Relaxed structures: ThAsS

One point defect at a time was put into ThAsS: S vacancy; As vacancy; C interstitial. The perfect cell has 24 atoms. Its lattice was held, and the atoms relaxed.

ThAsS (P4/nmm), relaxed in r2SCAN (our DFT code):
{"group": "P4/nmm", "origin": 2, "cell": {"a": 4.036, "c": 8.332}, "sites": [["As", "2a", 0.25, 0.75, 0], ["S", "2c", 0.25, 0.25, 0.6323], ["Th", "2c", 0.25, 0.25, 0.2788]]}

ThAsS (P4/nmm), relaxed in PBEsol (our DFT code):
{"group": "P4/nmm", "origin": 2, "cell": {"a": 3.971, "c": 8.243}, "sites": [["As", "2a", 0.25, 0.75, 0], ["S", "2c", 0.25, 0.25, 0.6356], ["Th", "2c", 0.25, 0.25, 0.2843]]}

ThAsS (P4/nmm), relaxed in SG4 (VASP):
{"group": "P4/nmm", "origin": 2, "cell": {"a": 3.959, "c": 8.215}, "sites": [["As", "2a", 0.25, 0.75, 0], ["S", "2c", 0.25, 0.25, 0.6364], ["Th", "2c", 0.25, 0.25, 0.2849]]}

A neutral S vacancy in ThAsS (P4/nmm), 24-atom cell, relaxed in r2SCAN (our DFT code):
{"group": "I4mm", "cell": {"a": 8.071, "c": 16.664}, "sites": [["As", "8d", 0, 0.2481, 0.4984], ["As", "8d", 0, 0.2505, 0.0007], ["S", "2a", 0, 0, 0.8147], ["S", "4b", 0, 0.5, 0.316], ["S", "8c", 0.2482, 0.2482, 0.1846], ["Th", "2a", 0, 0, 0.1407], ["Th", "2a", 0, 0, 0.6395], ["Th", "4b", 0, 0.5, 0.1395], ["Th", "8c", 0.247, 0.247, 0.8605]]}

A neutral S vacancy in ThAsS (P4/nmm), 24-atom cell, relaxed in PBEsol (our DFT code):
{"group": "I4mm", "cell": {"a": 7.941, "c": 16.486}, "sites": [["As", "8d", 0, 0.2487, 0.4984], ["As", "8d", 0, 0.2511, 0.0007], ["S", "2a", 0, 0, 0.8168], ["S", "4b", 0, 0.5, 0.3177], ["S", "8c", 0.2487, 0.2487, 0.1828], ["Th", "2a", 0, 0, 0.1433], ["Th", "2a", 0, 0, 0.6427], ["Th", "4b", 0, 0.5, 0.1425], ["Th", "8c", 0.2473, 0.2473, 0.858]]}

A neutral S vacancy in ThAsS (P4/nmm), 24-atom cell, relaxed in SG4 (VASP):
{"group": "I4mm", "cell": {"a": 7.918, "c": 16.431}, "sites": [["As", "8d", 0, 0.2488, 0.4985], ["As", "8d", 0, 0.251, 0.0007], ["S", "2a", 0, 0, 0.8173], ["S", "4b", 0, 0.5, 0.318], ["S", "8c", 0.249, 0.249, 0.1822], ["Th", "2a", 0, 0, 0.1442], ["Th", "2a", 0, 0, 0.6431], ["Th", "4b", 0, 0.5, 0.1428], ["Th", "8c", 0.2475, 0.2475, 0.8576]]}

A neutral As vacancy in ThAsS (P4/nmm), 24-atom cell, relaxed in r2SCAN (our DFT code):
{"group": "I-4m2", "cell": {"a": 8.071, "c": 16.664}, "sites": [["As", "2b", 0, 0, 0.5], ["As", "4f", 0, 0.5, 0.0008], ["As", "8g", 0.2445, 0.2445, 0], ["S", "8i", 0, 0.2467, 0.1819], ["S", "8i", 0, 0.2497, 0.6845], ["Th", "8i", 0, 0.2503, 0.3607], ["Th", "8i", 0, 0.2535, 0.8621]]}

A neutral As vacancy in ThAsS (P4/nmm), 24-atom cell, relaxed in PBEsol (our DFT code):
{"group": "I-4m2", "cell": {"a": 7.941, "c": 16.486}, "sites": [["As", "2a", 0, 0, 0], ["As", "4f", 0, 0.5, 0.501], ["As", "8g", 0.2468, 0.2468, 0.5], ["S", "8i", 0, 0.2464, 0.6802], ["S", "8i", 0, 0.2495, 0.1837], ["Th", "8i", 0, 0.2505, 0.858], ["Th", "8i", 0, 0.2534, 0.3607]]}

A neutral As vacancy in ThAsS (P4/nmm), 24-atom cell, relaxed in SG4 (VASP):
{"group": "I-4m2", "cell": {"a": 7.918, "c": 16.431}, "sites": [["As", "2a", 0, 0, 0], ["As", "4f", 0, 0.5, 0.5011], ["As", "8g", 0.2472, 0.2472, 0.5], ["S", "8i", 0, 0.2465, 0.6799], ["S", "8i", 0, 0.2497, 0.1834], ["Th", "8i", 0, 0.2504, 0.8575], ["Th", "8i", 0, 0.2531, 0.3605]]}

A neutral C interstitial in ThAsS (P4/nmm), 24-atom cell, relaxed in r2SCAN (our DFT code):
25
Lattice="0 8.0714 0 -8.0714 0 0 4.0357 4.0357 8.3319" pbc="T T T"
As -2.002 2.018 0.01
Th -5.929 4.1 2.256
Th -5.929 8.007 2.256
Th -1.913 3.95 2.431
Th -1.913 8.157 2.431
S 0.408 2.018 2.811
S -4.088 2.018 3.053
S -3.942 6.054 3.066
S 0.073 6.054 3.072
C -1.168 2.018 3.602
S 2.03 4.048 5.224
S 2.03 8.059 5.224
S -2.079 4.154 5.357
S -2.079 7.953 5.357
Th -0.087 10.089 5.737
Th -4.053 6.054 6.035
Th 0.009 6.054 6.013
Th -4.067 10.089 5.989
As -1.96 6.054 8.318
As -4.01 8.114 8.322
As 0.107 8.119 8.286
As -1.954 10.089 8.25
As 2.027 10.089 8.311
As -4.01 12.064 8.322
As 0.107 12.059 8.286

A neutral C interstitial in ThAsS (P4/nmm), 24-atom cell, relaxed in PBEsol (our DFT code):
25
Lattice="0 7.9413 0 -7.9413 0 0 3.9706 3.9706 8.2428" pbc="T T T"
As -1.963 1.985 0.007
Th -5.847 4.04 2.284
Th -5.847 7.872 2.284
Th -1.882 3.9 2.426
Th -1.882 8.012 2.426
S 0.339 1.985 2.733
S -4.018 1.985 2.98
S -3.861 5.956 3.007
S 0.068 5.956 3.012
C -1.192 1.985 3.612
S 2.002 3.972 5.19
S 2.002 7.939 5.19
S -2.031 4.081 5.333
S -2.031 7.831 5.333
Th -0.056 9.927 5.676
Th -3.989 5.956 5.918
Th 0.019 5.956 5.897
Th -3.973 9.927 5.868
As -1.938 5.956 8.233
As -3.935 7.984 8.226
As 0.091 7.968 8.203
As -1.925 9.927 8.167
As 2.016 9.927 8.219
As -3.935 11.87 8.226
As 0.091 11.886 8.203

A neutral C interstitial in ThAsS (P4/nmm), 24-atom cell, relaxed in SG4 (VASP):
25
Lattice="0 7.9179 0 -7.9179 0 0 3.9589 3.9589 8.2155" pbc="T T T"
As -1.955 1.979 0.007
Th -5.833 4.028 2.283
Th -5.833 7.849 2.283
Th -1.878 3.892 2.42
Th -1.878 7.985 2.42
S 0.322 1.979 2.716
S -4.006 1.979 2.959
S -3.849 5.938 2.991
S 0.067 5.938 2.996
C -1.198 1.979 3.609
S 1.999 3.959 5.177
S 1.999 7.917 5.177
S -2.021 4.069 5.323
S -2.021 7.808 5.323
Th -0.048 9.897 5.659
Th -3.954 9.897 5.839
Th -3.976 5.938 5.893
Th 0.022 5.938 5.872
As -1.918 9.897 8.139
As -1.933 5.938 8.207
As 0.09 7.943 8.176
As -3.923 7.96 8.198
As 2.013 9.897 8.191
As -3.923 11.834 8.198
As 0.09 11.851 8.176
